Relaxed structures: La4SnSb2

In La4SnSb2, one Sn atom in 4 was replaced by Ga, Ge or In. All runs used one cell of 28 atoms, in which the atoms and the lattice relaxed.

La4SnSb2 (I-42d), relaxed in HSE06:
{"group": "I-42d", "cell": {"a": 9.732, "c": 9.734}, "sites": [["La", "16e", 0.0682, 0.1791, 0.3054], ["Sb", "8d", 0.1253, 0.25, 0.625], ["Sn", "4a", 0, 0, 0]]}

La4SnSb2 (I-42d), relaxed in HISS:
{"group": "I-42d", "cell": {"a": 9.743, "c": 9.741}, "sites": [["La", "16e", 0.0679, 0.1794, 0.3054], ["Sb", "8d", 0.1253, 0.25, 0.625], ["Sn", "4a", 0, 0, 0]]}

Ga substituting for Sn in La4SnSb2 (I-42d), 1 in 4, relaxed in r2SCAN:
{"group": "P-4", "cell": {"a": 9.717, "c": 9.783}, "sites": [["Ga", "1a", 0, 0, 0], ["La", "4h", 0.068, 0.3115, 0.9473], ["La", "4h", 0.0685, 0.1783, 0.3007], ["La", "4h", 0.1799, 0.5707, 0.5538], ["La", "4h", 0.3209, 0.5696, 0.1952], ["Sb", "4h", 0.1231, 0.2507, 0.6236], ["Sb", "4h", 0.2492, 0.6232, 0.8748], ["Sn", "1d", 0.5, 0.5, 0.5], ["Sn", "2g", 0, 0.5, 0.2493]]}

Ga substituting for Sn in La4SnSb2 (I-42d), 1 in 4, relaxed in PBEsol:
{"group": "P-4", "cell": {"a": 9.549, "c": 9.619}, "sites": [["Ga", "1a", 0, 0, 0], ["La", "4h", 0.0706, 0.1762, 0.3002], ["La", "4h", 0.0707, 0.3144, 0.9479], ["La", "4h", 0.1781, 0.5724, 0.5532], ["La", "4h", 0.3225, 0.571, 0.1962], ["Sb", "4h", 0.1239, 0.2506, 0.6234], ["Sb", "4h", 0.2487, 0.6229, 0.8751], ["Sn", "1d", 0.5, 0.5, 0.5], ["Sn", "2g", 0, 0.5, 0.249]]}

Ga substituting for Sn in La4SnSb2 (I-42d), 1 in 4, relaxed in HSE06:
{"group": "P-4", "cell": {"a": 9.685, "c": 9.757}, "sites": [["Ga", "1a", 0, 0, 0], ["La", "4h", 0.0679, 0.3125, 0.9461], ["La", "4h", 0.0682, 0.1785, 0.3023], ["La", "4h", 0.1803, 0.5703, 0.5548], ["La", "4h", 0.3207, 0.5691, 0.1944], ["Sb", "4h", 0.1231, 0.2508, 0.6236], ["Sb", "4h", 0.2492, 0.6231, 0.8749], ["Sn", "1d", 0.5, 0.5, 0.5], ["Sn", "2g", 0, 0.5, 0.2494]]}

Ge substituting for Sn in La4SnSb2 (I-42d), 1 in 4, relaxed in r2SCAN:
{"group": "P-4", "cell": {"a": 9.71, "c": 9.766}, "sites": [["Ge", "1a", 0, 0, 0], ["La", "4h", 0.0677, 0.1782, 0.3003], ["La", "4h", 0.0684, 0.308, 0.9473], ["La", "4h", 0.1795, 0.5708, 0.5533], ["La", "4h", 0.3218, 0.5692, 0.1947], ["Sb", "4h", 0.1235, 0.2506, 0.6234], ["Sb", "4h", 0.2479, 0.623, 0.8749], ["Sn", "1d", 0.5, 0.5, 0.5], ["Sn", "2g", 0, 0.5, 0.2479]]}

Ge substituting for Sn in La4SnSb2 (I-42d), 1 in 4, relaxed in PBEsol:
{"group": "P-4", "cell": {"a": 9.548, "c": 9.599}, "sites": [["Ge", "1a", 0, 0, 0], ["La", "4h", 0.0692, 0.1757, 0.2987], ["La", "4h", 0.0709, 0.3101, 0.9476], ["La", "4h", 0.1777, 0.5724, 0.5525], ["La", "4h", 0.3237, 0.5702, 0.1957], ["Sb", "4h", 0.1244, 0.2506, 0.6227], ["Sb", "4h", 0.2472, 0.6224, 0.8751], ["Sn", "1d", 0.5, 0.5, 0.5], ["Sn", "2g", 0, 0.5, 0.2474]]}

Ge substituting for Sn in La4SnSb2 (I-42d), 1 in 4, relaxed in HSE06:
{"group": "P-4", "cell": {"a": 9.676, "c": 9.739}, "sites": [["Ge", "1a", 0, 0, 0], ["La", "4h", 0.0673, 0.1785, 0.3013], ["La", "4h", 0.068, 0.3082, 0.9462], ["La", "4h", 0.1798, 0.5706, 0.5541], ["La", "4h", 0.3218, 0.5689, 0.1938], ["Sb", "4h", 0.1234, 0.2507, 0.6232], ["Sb", "4h", 0.248, 0.6228, 0.8749], ["Sn", "1d", 0.5, 0.5, 0.5], ["Sn", "2g", 0, 0.5, 0.2477]]}

In substituting for Sn in La4SnSb2 (I-42d), 1 in 4, relaxed in r2SCAN:
{"group": "P-4", "cell": {"a": 9.76, "c": 9.788}, "sites": [["In", "1a", 0, 0, 0], ["La", "4h", 0.0675, 0.3226, 0.9459], ["La", "4h", 0.0695, 0.1794, 0.3048], ["La", "4h", 0.1797, 0.569, 0.5548], ["La", "4h", 0.32, 0.5697, 0.1958], ["Sb", "4h", 0.1241, 0.2503, 0.6252], ["Sb", "4h", 0.2514, 0.6253, 0.8748], ["Sn", "1d", 0.5, 0.5, 0.5], ["Sn", "2g", 0, 0.5, 0.2511]]}

In substituting for Sn in La4SnSb2 (I-42d), 1 in 4, relaxed in PBEsol:
{"group": "P-4", "cell": {"a": 9.586, "c": 9.634}, "sites": [["In", "1a", 0, 0, 0], ["La", "4h", 0.0698, 0.3254, 0.9469], ["La", "4h", 0.0721, 0.1778, 0.3049], ["La", "4h", 0.1778, 0.5708, 0.5543], ["La", "4h", 0.3215, 0.5718, 0.1967], ["Sb", "4h", 0.1244, 0.2501, 0.6257], ["Sb", "4h", 0.2514, 0.6258, 0.8749], ["Sn", "1d", 0.5, 0.5, 0.5], ["Sn", "2g", 0, 0.5, 0.2513]]}

In substituting for Sn in La4SnSb2 (I-42d), 1 in 4, relaxed in HSE06:
{"group": "P-4", "cell": {"a": 9.73, "c": 9.756}, "sites": [["In", "1a", 0, 0, 0], ["La", "4h", 0.0674, 0.323, 0.9449], ["La", "4h", 0.0691, 0.1795, 0.3061], ["La", "4h", 0.1797, 0.5685, 0.5558], ["La", "4h", 0.3198, 0.5692, 0.1949], ["Sb", "4h", 0.1242, 0.2503, 0.6253], ["Sb", "4h", 0.2513, 0.6256, 0.8748], ["Sn", "1d", 0.5, 0.5, 0.5], ["Sn", "2g", 0, 0.5, 0.2511]]}

In substituting for Sn in La4SnSb2 (I-42d), 1 in 4, relaxed in HISS:
{"group": "P-4", "cell": {"a": 9.742, "c": 9.764}, "sites": [["In", "1a", 0, 0, 0], ["La", "4h", 0.0669, 0.3223, 0.9447], ["La", "4h", 0.0685, 0.1798, 0.306], ["La", "4h", 0.1801, 0.5682, 0.5558], ["La", "4h", 0.3195, 0.5688, 0.1948], ["Sb", "4h", 0.1242, 0.2504, 0.6251], ["Sb", "4h", 0.2513, 0.6254, 0.8748], ["Sn", "1d", 0.5, 0.5, 0.5], ["Sn", "2g", 0, 0.5, 0.251]]}
